Relaxed structures: Cs2SbOF5

Films of Cs2SbOF5 with (100) faces were cut to different thicknesses. Each has the bulk's composition, and bare surfaces. Indices refer to the conventional cell of the ordered crystal (I4mm). The in-plane lattice was held at the bulk's, and all atoms relaxed.

Cs2SbOF5 (I4mm), relaxed in HSE06:
{"group": "I4mm", "cell": {"a": 6.415, "c": 10.026}, "sites": [["Cs", "4b", 0, 0.5, 0.4982], ["F", "2a", 0, 0, 0.4367], ["F", "8c", 0.2126, 0.2126, 0.2666], ["O", "2a", 0, 0, 0.0596], ["Sb", "2a", 0, 0, 0.2421]]}

Cs2SbOF5 (I4mm), relaxed in r2SCAN+D3(BJ):
{"group": "I4mm", "cell": {"a": 6.275, "c": 9.709}, "sites": [["Cs", "4b", 0, 0.5, 0.0015], ["F", "2a", 0, 0, 0.4422], ["F", "8c", 0.218, 0.218, 0.2657], ["O", "2a", 0, 0, 0.0522], ["Sb", "2a", 0, 0, 0.2411]]}

The (100) surface of Cs2SbOF5 (I4mm), 6.3 Å film, relaxed in HSE06:
18
Lattice="10.0042 0 0 0 6.4187 0 0 0 18.9063" pbc="T T F"
F 2.362 1.788 6.746
F 2.362 4.63 6.746
Cs 4.847 0 7.796
Cs 0.161 0 7.953
Sb 2.577 3.209 8.044
F 0.635 3.209 8.05
O 4.406 3.209 8.116
F 2.324 1.861 9.444
F 2.324 4.557 9.444
F 7.327 1.348 9.462
F 7.327 5.071 9.462
O 9.408 0 10.79
F 5.637 0 10.856
Sb 7.579 0 10.862
Cs 5.163 3.209 10.954
Cs 9.849 3.209 11.11
F 7.364 1.421 12.16
F 7.364 4.998 12.16

The (100) surface of Cs2SbOF5 (I4mm), 6.3 Å film, relaxed in PBEsol:
18
Lattice="9.795 0 0 0 6.3068 0 0 0 18.9063" pbc="T T F"
F 2.308 1.716 6.728
F 2.308 4.591 6.728
Cs 4.745 0 7.849
Cs 0.145 0 7.971
F 0.568 3.153 8.048
Sb 2.53 3.153 8.031
O 4.373 3.153 8.101
F 2.281 1.793 9.449
F 2.281 4.513 9.449
F 7.179 1.36 9.458
F 7.179 4.947 9.458
O 9.27 0 10.805
F 5.466 0 10.859
Sb 7.427 0 10.875
Cs 5.042 3.153 10.935
Cs 9.642 3.153 11.058
F 7.205 1.437 12.178
F 7.205 4.87 12.178

The (100) surface of Cs2SbOF5 (I4mm), 6.3 Å film, relaxed in r2SCAN:
18
Lattice="9.8051 0 0 0 6.3259 0 0 0 18.9063" pbc="T T F"
F 2.3 1.738 6.712
F 2.3 4.588 6.712
Cs 4.766 0 7.824
Cs 0.114 0 7.954
F 0.584 3.163 8.041
Sb 2.533 3.163 8.007
O 4.368 3.163 8.066
F 2.297 1.809 9.416
F 2.297 4.516 9.416
F 7.2 1.353 9.49
F 7.2 4.972 9.49
O 9.271 0 10.841
F 5.487 0 10.866
Sb 7.436 0 10.9
Cs 5.017 3.163 10.952
Cs 9.669 3.163 11.082
F 7.203 1.425 12.194
F 7.203 4.901 12.194

The (100) surface of Cs2SbOF5 (I4mm), 6.3 Å film, relaxed in r2SCAN+D3(BJ):
18
Lattice="9.7259 0 0 0 6.2702 0 0 0 18.9063" pbc="T T F"
F 2.278 1.712 6.702
F 2.278 4.558 6.702
Cs 4.756 0 7.808
Cs 0.081 0 7.947
F 0.566 3.135 8.038
Sb 2.514 3.135 7.997
O 4.349 3.135 8.053
F 2.283 1.782 9.407
F 2.283 4.488 9.407
F 7.146 1.353 9.499
F 7.146 4.917 9.499
F 5.429 0 10.868
Sb 7.377 0 10.91
O 9.212 0 10.853
Cs 4.944 3.135 10.96
Cs 9.619 3.135 11.098
F 7.141 1.423 12.205
F 7.141 4.847 12.205

The (100) surface of Cs2SbOF5 (I4mm), 9.5 Å film, relaxed in HSE06:
27
Lattice="10.0042 0 0 0 6.4187 0 0 0 22.0597" pbc="T T F"
F 2.366 1.782 6.589
F 2.366 4.636 6.589
Cs 4.821 0 7.831
F 0.643 3.209 7.895
Sb 2.59 3.209 7.874
Cs 0.19 0 8.014
O 4.416 3.209 7.982
F 2.327 1.847 9.265
F 2.327 4.572 9.265
F 7.333 1.354 9.655
F 7.333 5.065 9.655
F 5.618 0 11.03
Sb 7.562 0 11.03
O 9.396 0 11.03
Cs 0.025 3.209 11.03
Cs 4.984 3.209 11.03
F 7.333 1.354 12.405
F 7.333 5.065 12.405
F 2.327 1.847 12.794
F 2.327 4.572 12.794
Cs 0.19 0 14.046
O 4.416 3.209 14.077
Cs 4.821 0 14.229
F 0.643 3.209 14.164
Sb 2.59 3.209 14.186
F 2.366 1.782 15.471
F 2.366 4.636 15.471

The (100) surface of Cs2SbOF5 (I4mm), 9.5 Å film, relaxed in PBEsol:
27
Lattice="9.795 0 0 0 6.3068 0 0 0 22.0597" pbc="T T F"
F 2.308 1.709 6.619
F 2.308 4.598 6.619
Cs 4.716 0 7.904
F 0.579 3.153 7.947
Sb 2.543 3.153 7.908
Cs 0.174 0 8.05
O 4.383 3.153 8.006
F 2.291 1.78 9.319
F 2.291 4.527 9.319
F 7.175 1.365 9.641
F 7.175 4.942 9.641
F 5.443 0 11.03
Sb 7.407 0 11.03
O 9.254 0 11.03
Cs 0.036 3.153 11.03
Cs 4.872 3.153 11.03
F 7.175 1.365 12.418
F 7.175 4.942 12.418
F 2.291 1.78 12.741
F 2.291 4.527 12.741
Cs 0.174 0 14.01
F 0.579 3.153 14.113
O 4.383 3.153 14.054
Cs 4.716 0 14.155
Sb 2.543 3.153 14.152
F 2.308 1.709 15.441
F 2.308 4.598 15.441

The (100) surface of Cs2SbOF5 (I4mm), 9.5 Å film, relaxed in r2SCAN:
27
Lattice="9.8051 0 0 0 6.3259 0 0 0 22.0597" pbc="T T F"
F 2.3 1.73 6.606
F 2.3 4.596 6.606
Cs 4.742 0 7.873
F 0.595 3.163 7.939
Sb 2.547 3.163 7.888
Cs 0.145 0 8.014
O 4.38 3.163 7.965
F 2.308 1.799 9.291
F 2.308 4.527 9.291
F 7.186 1.358 9.65
F 7.186 4.968 9.65
F 5.465 0 11.03
Sb 7.414 0 11.03
O 9.253 0 11.03
Cs 0.022 3.163 11.03
Cs 4.856 3.163 11.03
F 7.186 1.358 12.409
F 7.186 4.968 12.409
F 2.308 1.799 12.768
F 2.308 4.527 12.768
Cs 0.145 0 14.045
F 0.595 3.163 14.121
O 4.38 3.163 14.094
Cs 4.742 0 14.187
Sb 2.547 3.163 14.172
F 2.3 1.73 15.454
F 2.3 4.596 15.454

The (100) surface of Cs2SbOF5 (I4mm), 9.5 Å film, relaxed in r2SCAN+D3(BJ):
27
Lattice="9.7259 0 0 0 6.2702 0 0 0 22.0597" pbc="T T F"
F 2.278 1.705 6.608
F 2.278 4.566 6.608
Cs 4.732 0 7.868
F 0.576 3.135 7.945
Sb 2.528 3.135 7.89
Cs 0.116 0 8.008
O 4.361 3.135 7.962
F 2.294 1.772 9.294
F 2.294 4.498 9.294
F 7.128 1.358 9.65
F 7.128 4.912 9.65
F 5.408 0 11.03
Sb 7.355 0 11.03
O 9.192 0 11.03
Cs 0.024 3.135 11.03
Cs 4.796 3.135 11.03
F 7.128 1.358 12.41
F 7.128 4.912 12.41
F 2.294 1.772 12.766
F 2.294 4.498 12.766
Cs 0.116 0 14.052
F 0.576 3.135 14.114
O 4.361 3.135 14.098
Cs 4.732 0 14.192
Sb 2.528 3.135 14.17
F 2.278 1.705 15.452
F 2.278 4.566 15.452

The (100) surface of Cs2SbOF5 (I4mm), 12.6 Å film, relaxed in HSE06:
36
Lattice="10.0042 0 0 0 6.4187 0 0 0 25.2131" pbc="T T F"
F 2.387 1.785 6.609
F 2.387 4.634 6.609
Cs 4.841 0 7.756
F 0.653 3.209 7.904
Sb 2.597 3.209 7.902
Cs 0.201 0 7.96
O 4.422 3.209 8.017
F 2.326 1.85 9.294
F 2.326 4.568 9.294
F 7.337 1.35 9.504
F 7.337 5.068 9.504
F 5.614 0 10.876
Sb 7.562 0 10.882
O 9.393 0 10.912
Cs 4.984 3.209 11.022
Cs 0.024 3.209 11.066
F 7.31 1.367 12.242
F 7.31 5.051 12.242
F 2.308 1.842 12.972
F 2.308 4.577 12.972
Cs 5.026 0 14.147
Cs 9.986 0 14.192
F 0.612 3.209 14.337
Sb 2.56 3.209 14.331
O 4.391 3.209 14.301
F 2.335 1.859 15.709
F 2.335 4.56 15.709
F 7.328 1.359 15.92
F 7.328 5.06 15.92
O 9.424 0 17.196
F 5.655 0 17.309
Sb 7.599 0 17.311
Cs 5.203 3.209 17.253
Cs 9.843 3.209 17.457
F 7.389 1.424 18.604
F 7.389 4.994 18.604

The (100) surface of Cs2SbOF5 (I4mm), 12.6 Å film, relaxed in PBEsol:
36
Lattice="9.795 0 0 0 6.3068 0 0 0 25.2131" pbc="T T F"
F 2.329 1.713 6.664
F 2.329 4.594 6.664
Cs 4.734 0 7.859
Cs 0.186 0 8.023
F 0.587 3.153 7.98
Sb 2.549 3.153 7.963
O 4.388 3.153 8.071
F 2.286 1.782 9.372
F 2.286 4.524 9.372
F 7.18 1.362 9.531
F 7.18 4.945 9.531
F 5.443 0 10.921
Sb 7.409 0 10.921
O 9.255 0 10.951
Cs 0.025 3.153 11.084
Cs 4.871 3.153 11.056
F 7.16 1.379 12.294
F 7.16 4.927 12.294
F 2.263 1.774 12.919
F 2.263 4.533 12.919
Cs 4.923 0 14.129
Cs 9.769 0 14.157
F 0.545 3.153 14.292
Sb 2.512 3.153 14.292
O 4.357 3.153 14.262
F 2.283 1.791 15.682
F 2.283 4.516 15.682
F 7.184 1.371 15.841
F 7.184 4.936 15.841
O 9.286 0 17.142
F 5.484 0 17.233
Cs 5.083 3.153 17.19
Sb 7.446 0 17.25
Cs 9.631 3.153 17.354
F 7.227 1.44 18.549
F 7.227 4.866 18.549

The (100) surface of Cs2SbOF5 (I4mm), 12.6 Å film, relaxed in r2SCAN:
36
Lattice="9.8051 0 0 0 6.3259 0 0 0 25.2131" pbc="T T F"
F 2.318 1.735 6.637
F 2.318 4.591 6.637
Cs 4.754 0 7.828
Sb 2.552 3.163 7.928
Cs 0.154 0 7.981
F 0.601 3.163 7.963
O 4.385 3.163 8.014
F 2.305 1.8 9.33
F 2.305 4.526 9.33
F 7.191 1.357 9.551
F 7.191 4.969 9.551
F 5.467 0 10.93
Sb 7.419 0 10.931
O 9.256 0 10.952
Cs 4.86 3.163 11.05
Cs 0.011 3.163 11.071
F 7.176 1.37 12.297
F 7.176 4.956 12.297
F 2.274 1.793 12.916
F 2.274 4.533 12.916
Cs 4.913 0 14.142
Cs 9.763 0 14.163
F 0.564 3.163 14.283
Sb 2.516 3.163 14.282
O 4.353 3.163 14.261
F 2.288 1.806 15.662
F 2.288 4.52 15.662
F 7.208 1.363 15.883
F 7.208 4.963 15.883
F 5.504 0 17.25
O 9.287 0 17.199
Cs 5.057 3.163 17.232
Sb 7.454 0 17.285
Cs 9.657 3.163 17.385
F 7.22 1.428 18.576
F 7.22 4.897 18.576

The (100) surface of Cs2SbOF5 (I4mm), 12.6 Å film, relaxed in r2SCAN+D3(BJ):
36
Lattice="9.7259 0 0 0 6.2702 0 0 0 25.2131" pbc="T T F"
F 2.295 1.709 6.649
F 2.295 4.561 6.649
Cs 4.739 0 7.834
Sb 2.532 3.135 7.941
Cs 0.123 0 7.986
F 0.582 3.135 7.98
O 4.365 3.135 8.021
F 2.29 1.773 9.342
F 2.29 4.497 9.342
F 7.134 1.358 9.567
F 7.134 4.913 9.567
F 5.411 0 10.946
Sb 7.362 0 10.947
O 9.198 0 10.963
Cs 0.01 3.135 11.08
Cs 4.805 3.135 11.06
F 7.123 1.37 12.313
F 7.123 4.901 12.313
F 2.26 1.766 12.9
F 2.26 4.505 12.9
Cs 4.873 0 14.133
Cs 9.668 0 14.154
O 4.335 3.135 14.25
F 0.548 3.135 14.267
Sb 2.499 3.135 14.266
F 2.271 1.778 15.646
F 2.271 4.493 15.646
F 7.153 1.362 15.871
F 7.153 4.908 15.871
F 5.445 0 17.233
O 9.228 0 17.192
Cs 4.986 3.135 17.227
Sb 7.395 0 17.272
Cs 9.602 3.135 17.379
F 7.158 1.426 18.564
F 7.158 4.844 18.564
